Relaxed structures: BaYBSe4

In BaYBSe4, one Ba atom in 8 was replaced by Sr or La. All runs used one cell of 56 atoms, in which the atoms and the lattice relaxed.

BaYBSe4 (P21/m), relaxed in r2SCAN (our DFT code):
{"group": "P2_1/m", "cell": {"a": 6.472, "b": 6.723, "c": 8.622, "beta": 108.13}, "sites": [["B", "2e", 0.2885, 0.25, 0.1823], ["Ba", "2e", 0.2258, 0.75, 0.4298], ["Se", "2e", 0.0996, 0.25, 0.9391], ["Se", "2e", 0.1034, 0.25, 0.3447], ["Se", "4f", 0.4928, 0.0061, 0.2246], ["Y", "2e", 0.2665, 0.75, 0.9457]]}

Sr substituting for Ba in BaYBSe4 (P21/m), 1 in 8, relaxed in r2SCAN (our DFT code):
56
Lattice="-3.8305 -6.7101 -8.1565 3.8305 -6.7101 8.1565 -9.1253 0 8.1575" pbc="T T T"
Sr -3.471 -5.033 -4.656
Se -6.206 -5.033 -2.858
Se -2.587 -6.661 -1.884
Se -2.587 -3.404 -1.884
Se -2.592 -10.11 -1.826
Se -9.069 -6.663 -1.833
B -1.383 -11.743 -1.461
B -7.848 -5.033 -1.506
B -1.373 -5.033 -1.516
Se -5.681 -8.398 -0.509
Y -4.597 -5.033 -0.482
Y -1.869 -8.397 0.438
Y -1.869 -1.669 0.438
Se -0.819 -11.743 0.549
Y -8.356 -8.367 0.451
Se -7.27 -5.033 0.482
Se -0.81 -5.033 0.483
B -5.096 -8.387 1.477
Se -3.892 -10.024 1.829
Se -3.878 -6.751 1.808
Se -3.878 -3.315 1.808
Se -10.382 -6.728 1.88
Se -6.723 -8.377 2.813
Se -0.259 -8.438 2.826
Se -0.259 -1.627 2.826
Ba -6.162 -11.743 3.511
Ba -6.137 -5.033 3.502
Ba 0.306 -5.033 3.506
Ba -2.973 -8.399 4.641
Ba -2.973 -1.666 4.641
Ba -9.431 -8.386 4.659
Se -8.844 -5.033 5.349
Se -2.411 -5.033 5.336
Se -8.878 -11.743 5.365
Se -5.239 -10.112 6.323
Se -5.243 -6.674 6.329
Se 1.238 -6.666 6.331
Se -5.243 -3.391 6.329
B -4.038 -5.033 6.674
Se -1.85 -8.377 7.648
Y -7.274 -11.743 7.739
Se -8.307 -8.426 7.67
Y -7.238 -5.033 7.724
Y -0.794 -5.033 7.712
Se -8.307 -1.639 7.67
Y -4.526 -8.408 8.607
Se -3.47 -5.033 8.666
B -1.265 -8.389 9.634
B -7.75 -8.408 9.668
B -7.75 -1.657 9.668
Se -6.552 -10.047 10.037
Se -6.543 -6.764 10.004
Se -0.062 -6.751 9.985
Se -6.543 -3.301 10.004
Se -2.893 -8.399 10.97
Ba -5.601 -8.389 12.815

Sr substituting for Ba in BaYBSe4 (P21/m), 1 in 8, relaxed in PBEsol (our DFT code):
56
Lattice="-3.736 -6.5947 -8.0473 3.736 -6.5947 8.0473 -8.9954 0 8.093" pbc="T T T"
Sr -3.391 -4.946 -4.583
Se -6.099 -4.946 -2.834
Se -2.558 -6.569 -1.87
Se -2.558 -3.323 -1.87
Se -2.562 -9.913 -1.819
Se -8.93 -6.571 -1.802
B -1.36 -11.541 -1.46
B -7.715 -4.946 -1.482
B -1.351 -4.946 -1.509
Se -5.562 -8.246 -0.492
Y -4.519 -4.946 -0.464
Y -1.841 -8.25 0.444
Y -1.841 -1.642 0.444
Y -8.219 -8.222 0.48
Se -7.171 -4.946 0.511
Se -0.814 -4.946 0.49
Se -0.828 -11.541 0.552
B -5.006 -8.241 1.496
Se -3.809 -9.874 1.838
Se -3.796 -6.61 1.823
Se -3.796 -3.282 1.823
Se -10.187 -6.592 1.915
Se -0.26 -8.295 2.823
Se -6.611 -8.234 2.834
Se -0.26 -1.597 2.823
Ba -6.063 -11.541 3.489
Ba -6.041 -4.946 3.483
Ba 0.291 -4.946 3.462
Ba -2.943 -8.254 4.596
Ba -9.286 -8.242 4.638
Ba -2.943 -1.639 4.596
Se -8.746 -11.541 5.301
Se -8.713 -4.946 5.289
Se -2.393 -4.946 5.25
Se -5.194 -9.916 6.245
Se 1.174 -6.574 6.228
Se -5.194 -6.583 6.252
Se -5.194 -3.309 6.252
B -3.997 -4.946 6.59
Se -8.167 -8.281 7.601
Se -1.826 -8.241 7.555
Y -0.801 -4.946 7.616
Se -8.167 -1.611 7.601
Y -7.171 -11.541 7.668
Y -7.132 -4.946 7.653
Y -4.483 -8.265 8.527
Se -3.459 -4.946 8.583
B -1.27 -8.246 9.543
B -7.641 -8.261 9.6
B -7.641 -1.631 9.6
Se -6.44 -6.623 9.931
Se -0.073 -6.613 9.886
Se -6.44 -3.269 9.931
Se -6.451 -9.895 9.963
Se -2.875 -8.253 10.881
Ba -5.55 -8.245 12.685

Sr substituting for Ba in BaYBSe4 (P21/m), 1 in 8, relaxed in HSE06 (VASP):
56
Lattice="-3.8433 -6.6738 -8.1473 3.8433 -6.6738 8.1473 -9.101 0 8.1225" pbc="T T T"
Sr -3.479 -5.005 -4.654
Se -6.198 -5.005 -2.849
Se -2.576 -6.622 -1.876
Se -2.576 -3.388 -1.876
Se -2.586 -10.059 -1.829
Se -9.054 -6.623 -1.846
B -1.378 -11.679 -1.464
B -7.833 -5.005 -1.517
B -1.365 -5.005 -1.509
Se -5.671 -8.357 -0.517
Y -4.594 -5.005 -0.484
Y -1.864 -8.36 0.433
Y -8.345 -8.323 0.43
Y -1.864 -1.65 0.433
Se -0.829 -11.679 0.54
Se -7.265 -5.005 0.466
Se -0.806 -5.005 0.481
B -5.098 -8.342 1.464
Se -3.897 -9.968 1.819
Se -3.88 -6.72 1.797
Se -3.88 -3.291 1.797
Se -10.377 -6.696 1.852
Se -0.26 -8.396 2.809
Se -6.721 -8.331 2.784
Se -0.26 -1.615 2.809
Ba -6.159 -11.679 3.487
Ba -6.131 -5.005 3.477
Ba 0.306 -5.005 3.493
Ba -2.953 -8.356 4.631
Ba -9.41 -8.339 4.633
Ba -2.953 -1.655 4.631
Se -8.854 -11.679 5.342
Se -8.819 -5.005 5.332
Se -2.391 -5.005 5.331
Se -5.211 -10.062 6.301
Se -5.215 -6.635 6.305
Se 1.257 -6.625 6.318
Se -5.215 -3.376 6.305
B -4.012 -5.005 6.653
Se -8.281 -8.394 7.637
Se -1.828 -8.327 7.63
Se -8.281 -1.617 7.637
Y -7.258 -11.679 7.708
Y -7.215 -5.005 7.694
Y -0.782 -5.005 7.696
Y -4.502 -8.362 8.577
Se -3.457 -5.005 8.64
B -7.733 -8.365 9.628
B -1.255 -8.343 9.611
B -7.733 -1.646 9.628
Se -6.534 -9.989 10
Se -6.529 -6.732 9.966
Se -0.054 -6.717 9.966
Se -6.529 -3.278 9.966
Se -2.877 -8.354 10.931
Ba -5.567 -8.345 12.781

La substituting for Ba in BaYBSe4 (P21/m), 1 in 8, relaxed in r2SCAN (our DFT code):
56
Lattice="-3.8829 -6.69 -8.1028 3.8829 -6.69 8.1028 -9.135 0 8.0496" pbc="T T T"
La -3.51 -5.018 -4.672
Se -6.224 -5.018 -2.94
Se -2.585 -6.634 -1.951
Se -2.585 -3.401 -1.951
Se -9.11 -6.637 -1.851
Se -2.607 -10.079 -1.838
B -1.401 -11.708 -1.471
B -7.891 -5.018 -1.531
B -1.361 -5.018 -1.55
Se -5.71 -8.364 -0.554
Y -4.613 -5.018 -0.557
Y -1.881 -8.409 0.419
Y -8.384 -8.307 0.427
Se -7.286 -5.018 0.441
Y -1.881 -1.626 0.419
Se -0.808 -5.018 0.454
Se -0.884 -11.708 0.598
B -5.109 -8.353 1.426
Se -3.873 -6.726 1.737
Se -3.873 -3.309 1.737
Se -3.923 -9.998 1.793
Se -10.44 -6.669 1.895
Se -0.266 -8.497 2.837
Se -6.727 -8.33 2.768
Se -0.266 -1.538 2.837
Ba -6.107 -5.018 3.446
Ba -6.183 -11.708 3.468
Ba 0.303 -5.018 3.487
Ba -9.41 -8.359 4.593
Ba -3.012 -8.365 4.573
Ba -3.012 -1.67 4.573
Se -8.898 -11.708 5.282
Se -8.809 -5.018 5.266
Se -2.423 -5.018 5.268
Se -5.227 -10.088 6.251
Se -5.251 -6.664 6.271
Se 1.276 -6.647 6.265
Se -5.251 -3.371 6.271
B -4.045 -5.018 6.612
Se -1.828 -8.361 7.549
Se -8.303 -8.501 7.599
Y -0.78 -5.018 7.637
Se -8.303 -1.534 7.599
Y -7.322 -11.708 7.672
Y -7.217 -5.018 7.65
Y -4.501 -8.418 8.53
Se -3.466 -5.018 8.594
B -1.226 -8.372 9.529
B -7.752 -8.42 9.591
B -7.752 -1.616 9.591
Se -6.557 -6.769 9.918
Se -0.04 -6.728 9.895
Se -6.557 -3.266 9.918
Se -6.557 -10.056 9.998
Se -2.844 -8.395 10.871
Ba -5.527 -8.366 12.696

La substituting for Ba in BaYBSe4 (P21/m), 1 in 8, relaxed in PBEsol (our DFT code):
56
Lattice="-3.7944 -6.5732 -7.9884 3.7944 -6.5732 7.9884 -9.0033 0 7.9727" pbc="T T T"
La -3.445 -4.93 -4.586
Se -6.125 -4.93 -2.931
Se -2.564 -6.539 -1.94
Se -2.564 -3.321 -1.94
Se -2.57 -9.88 -1.825
Se -8.971 -6.541 -1.827
B -1.37 -11.503 -1.455
B -7.75 -4.93 -1.517
B -1.345 -4.93 -1.544
Se -5.598 -8.198 -0.545
Y -4.548 -4.93 -0.543
Y -1.849 -8.247 0.423
Y -1.849 -1.613 0.423
Y -8.253 -8.154 0.454
Se -7.196 -4.93 0.469
Se -0.815 -4.93 0.459
Se -0.88 -11.503 0.608
B -5.021 -8.203 1.436
Se -3.795 -6.581 1.746
Se -3.795 -3.279 1.746
Se -3.838 -9.842 1.792
Se -10.252 -6.533 1.925
Se -0.267 -8.346 2.835
Se -6.615 -8.186 2.782
Se -0.267 -1.514 2.835
Ba -6.084 -11.503 3.434
Ba -6.014 -4.93 3.422
Ba 0.291 -4.93 3.444
Ba -2.982 -8.214 4.518
Ba -2.982 -1.646 4.518
Ba -9.261 -8.213 4.567
Se -8.759 -11.503 5.212
Se -8.679 -4.93 5.195
Se -2.405 -4.93 5.173
Se -5.177 -9.892 6.162
Se -5.202 -6.572 6.185
Se 1.224 -6.553 6.164
Se -5.202 -3.288 6.185
B -4.005 -4.93 6.518
Se -1.804 -8.235 7.444
Se -8.156 -8.345 7.519
Y -0.782 -4.93 7.529
Se -8.156 -1.514 7.519
Y -7.207 -11.503 7.588
Y -7.11 -4.93 7.571
Y -4.459 -8.279 8.442
Se -3.45 -4.93 8.499
B -1.226 -8.23 9.425
B -7.639 -8.265 9.513
B -7.639 -1.595 9.513
Se -6.446 -6.625 9.838
Se -0.044 -6.591 9.78
Se -6.446 -3.235 9.838
Se -6.458 -9.9 9.914
Se -2.821 -8.247 10.77
Ba -5.467 -8.22 12.555

La substituting for Ba in BaYBSe4 (P21/m), 1 in 8, relaxed in HSE06 (VASP):
56
Lattice="-3.8928 -6.6566 -8.0865 3.8928 -6.6566 8.0865 -9.1139 0 8.0122" pbc="T T T"
Se -4.156 -8.155 -5.262
La -3.506 -4.992 -4.681
Se -6.224 -4.992 -2.928
Se -2.607 -10.033 -1.85
Se -9.106 -6.594 -1.861
Se -2.563 -6.594 -1.936
Se -2.563 -3.391 -1.936
B -1.403 -11.649 -1.477
B -7.876 -4.992 -1.547
B -1.339 -4.992 -1.538
Se -5.703 -8.318 -0.558
Y -4.604 -4.992 -0.573
Y -1.878 -8.413 0.42
Y -8.375 -8.241 0.412
Se -7.277 -4.992 0.421
Se -0.774 -4.992 0.45
Y -1.878 -1.571 0.42
Se -0.952 -11.649 0.6
B -5.111 -8.306 1.416
B -11.631 -8.242 1.461
Se -3.86 -6.702 1.722
Se -3.86 -3.283 1.722
Se -3.942 -9.947 1.786
Se -10.425 -6.631 1.879
Se -6.722 -8.278 2.742
Se -0.263 -8.487 2.824
Ba -6.09 -4.992 3.419
Ba -6.193 -11.649 3.453
Ba 0.305 -4.992 3.465
Ba -9.394 -8.302 4.56
Ba -2.994 -8.334 4.563
Ba -2.994 -1.65 4.563
Se -8.892 -11.649 5.245
Se -8.766 -4.992 5.259
Se -2.403 -4.992 5.257
Se -5.214 -10.047 6.226
Se -5.215 -6.631 6.245
Se 1.285 -6.609 6.236
Se -5.215 -3.354 6.245
B -4.017 -4.992 6.591
Se -1.81 -8.323 7.529
Se -8.287 -8.533 7.567
Y -7.167 -4.992 7.623
Y -0.773 -4.992 7.617
Se -8.287 -1.452 7.567
Y -7.352 -11.649 7.65
Y -4.482 -8.4 8.498
Se -3.453 -4.992 8.568
B -7.738 -8.399 9.548
B -1.218 -8.336 9.502
Se -6.55 -6.755 9.868
Se -0.049 -6.695 9.872
Se -6.55 -3.23 9.868
Se -6.532 -10.01 9.966
Se -2.83 -8.364 10.828
Ba -5.501 -8.34 12.646
